MgZnSi (Pmmn)

MgZnSi was built from Mg2Si (Fm-3m) by making a 2 + 2 superlattice of Mg and Zn (110) planes.

Structure relaxed by PBEsol in the program VASP. Relaxed separately: the hybrid HSE06 (VASP) and the machine-learned potential PET-OMat-S.

Computing times, on virtual CPUs of a shared Intel Xeon server
Method | k-points | One run
PBEsol (VASP) | 7×5×3 | 99 s on 1 CPU
HSE06 (VASP) | 8×6×4 | 28 min on 16 CPUs
PET-OMat-S | n/a | under 1 s on 1 CPU
One run is the wall time to compute the 12-atom cell from scratch, at fixed geometry with those k-points, plus any analysis of its bands, orbitals and charges, which differs between methods. HSE06 (VASP) takes its exact exchange from every second k-point along each axis.

HSE06 tends to make a metal's bands too wide and its moments too large, so a GGA is often nearer to measurement. The density of states is a broadened average over interpolated bands, and can be 20% or more from the value at the Fermi level itself.

Formation energy (eV/atom): PBEsol gives 0.010, HSE06 gives −0.005, PET-OMat-S gives 0.002
Volume per atom (Å³): PBEsol gives 18.65, HSE06 gives 19.10, PET-OMat-S gives 19.33
Bulk modulus (GPa): PBEsol gives 66, PET-OMat-S gives 58
Density of states within 0.4 eV of E_F (states/eV per atom): PBEsol gives 0.20, HSE06 gives 0.11
Shear modulus (GPa): PBEsol gives 33, PET-OMat-S gives 30
Debye temperature from elasticity (K): PBEsol gives 386, PET-OMat-S gives 367

It has no band gap in PBEsol, and the states at the Fermi level are mainly Si p and Zn s. It has none in HSE06 either.

At 0 K, PBEsol finds no imaginary vibration at the zone centre.

The crystal is orthorhombic (Pmmn). Its primitive cell in fractional coordinates:
a, b, c = 4.354, 6.138, 8.375 Å; α, β, γ = 90°, 90°, 90°
Zn 0.5 0.2293 0.0074
Zn 0 0.7293 0.2426
Zn 0.5 0.7707 0.0074
Zn 0 0.2707 0.2426
Mg 0.5 0.2524 0.4903
Mg 0 0.7524 0.7597
Mg 0.5 0.7476 0.4903
Mg 0 0.2476 0.7597
Si 0 0 0.0202
Si 0 0 0.4809
Si 0.5 0.5 0.2298
Si 0.5 0.5 0.7691